Relaxed structures: InGa2AlSb4

In InGa2AlSb4, one Al atom in 4 was replaced by B or Ge. All runs used one cell of 32 atoms, in which the atoms and the lattice relaxed.

B substituting for Al in InGa2AlSb4 (I-4), 1 in 4, relaxed in r2SCAN (VASP):
{"group": "I-4", "cell": {"a": 8.775, "c": 24.696}, "sites": [["Al", "2a", 0, 0, 0], ["Al", "2b", 0, 0, 0.5], ["Al", "2c", 0, 0.5, 0.25], ["B", "2d", 0, 0.5, 0.75], ["Ga", "4e", 0, 0, 0.249], ["Ga", "4f", 0, 0.5, 0.0052], ["Ga", "8g", 0.2416, 0.742, 0.6276], ["In", "8g", 0.244, 0.2556, 0.6266], ["Sb", "8g", 0.0086, 0.7263, 0.6966], ["Sb", "8g", 0.0114, 0.2545, 0.9413], ["Sb", "8g", 0.0115, 0.7512, 0.1887], ["Sb", "8g", 0.0129, 0.2442, 0.4356]]}

B substituting for Al in InGa2AlSb4 (I-4), 1 in 4, relaxed in PBEsol (VASP):
{"group": "I-4", "cell": {"a": 8.741, "c": 24.555}, "sites": [["Al", "2a", 0, 0, 0], ["Al", "2b", 0, 0, 0.5], ["Al", "2c", 0, 0.5, 0.25], ["B", "2d", 0, 0.5, 0.75], ["Ga", "4e", 0, 0, 0.249], ["Ga", "4f", 0, 0.5, 0.0059], ["Ga", "8g", 0.2408, 0.7409, 0.6279], ["In", "8g", 0.2433, 0.2558, 0.6266], ["Sb", "8g", 0.0083, 0.7253, 0.6971], ["Sb", "8g", 0.0112, 0.7516, 0.1884], ["Sb", "8g", 0.0113, 0.2555, 0.9415], ["Sb", "8g", 0.0133, 0.2439, 0.4351]]}

Ge substituting for Al in InGa2AlSb4 (I-4), 1 in 4, relaxed in r2SCAN (VASP):
{"group": "I-4", "cell": {"a": 8.889, "c": 24.9}, "sites": [["Al", "2a", 0, 0, 0], ["Al", "2b", 0, 0, 0.5], ["Al", "2c", 0, 0.5, 0.25], ["Ga", "4e", 0, 0, 0.2493], ["Ga", "4f", 0, 0.5, 0.0001], ["Ga", "8g", 0.2491, 0.75, 0.1248], ["Ge", "2d", 0, 0.5, 0.75], ["In", "8g", 0.2489, 0.2495, 0.1248], ["Sb", "8g", 0.0109, 0.2508, 0.4395], ["Sb", "8g", 0.0111, 0.7551, 0.689], ["Sb", "8g", 0.0114, 0.2511, 0.9395], ["Sb", "8g", 0.0115, 0.7506, 0.1895]]}

Ge substituting for Al in InGa2AlSb4 (I-4), 1 in 4, relaxed in PBEsol (VASP):
{"group": "I-4", "cell": {"a": 8.858, "c": 24.774}, "sites": [["Al", "2a", 0, 0, 0], ["Al", "2b", 0, 0, 0.5], ["Al", "2c", 0, 0.5, 0.25], ["Ga", "4e", 0, 0, 0.249], ["Ga", "4f", 0, 0.5, 0.0003], ["Ga", "8g", 0.2496, 0.2496, 0.8752], ["Ge", "2d", 0, 0.5, 0.75], ["In", "8g", 0.2487, 0.2492, 0.1248], ["Sb", "8g", 0.0106, 0.755, 0.6891], ["Sb", "8g", 0.0108, 0.2508, 0.4393], ["Sb", "8g", 0.0112, 0.2517, 0.9396], ["Sb", "8g", 0.0117, 0.7507, 0.1894]]}
